LaIrCoSi2 (I-4m2)

The starting structure is a calculated one from the Alexandria database (agm005019057).

How was it computed?
r2SCAN: meta-GGA DFT (VASP), gave the structure
HSE06: hybrid DFT (VASP), at the r2SCAN geometry
PBEsol: plane-wave DFT (VASP), relaxed for itself
MACE-MPA-0: machine-learned potential, relaxed for itself

Computing times, on virtual CPUs of a shared AMD EPYC server
Method | k-points | One run
r2SCAN (VASP) | 9×9×9 | not given
r2SCAN (GPAW) | 9×9×9 | 4.4 min on 8 CPUs
PBEsol (VASP) | 9×9×9 | not given
SCAN (GPAW) | 9×9×9 | 8.1 min on 4 CPUs
rMS-RPBEl (VASP) | 9×9×9 | not given
HSE06 (VASP) | 8×8×8 | not given
MACE-MPA-0 | n/a | under 1 s on 1 CPU
One run is the wall time to compute the 5-atom cell from scratch, at fixed geometry with those k-points, plus any analysis of its bands, orbitals and charges, which differs between methods. HSE06 (VASP) takes its exact exchange from every second k-point along each axis.

The properties listed below are for a state with no moment on Co. HSE06 tends to make a metal's bands too wide and its moments too large, so a GGA is often nearer to measurement. The density of states is a broadened average over interpolated bands, and can be 20% or more from the value at the Fermi level itself.

Where are the atoms?
Tetragonal, I-4m2 (No. 119), with a = 4.039 Å, c = 10.368 Å
Si 4e (0, 0, 0.3672)
Co 2c (0, 1/2, 1/4)
La 2a (0, 0, 0)
Ir 2d (1/2, 0, 1/4)

What does the calculation predict?
Formation energy (eV/atom): r2SCAN gives −0.907, PBEsol gives −0.928, MACE-MPA-0 gives −0.892
Volume per atom (Å³): r2SCAN gives 16.92, PBEsol gives 16.50, MACE-MPA-0 gives 16.99
Bulk modulus (GPa): MACE-MPA-0 gives 128
Density of states at E_F (states/eV per atom): r2SCAN gives 0.40, HSE06 gives 0.25, PBEsol gives 0.51

It has no band gap in r2SCAN. It has none in HSE06 either.

What is known of its stability?
At 0 K, MACE-MPA-0 finds no imaginary vibration in a supercell of 40 atoms.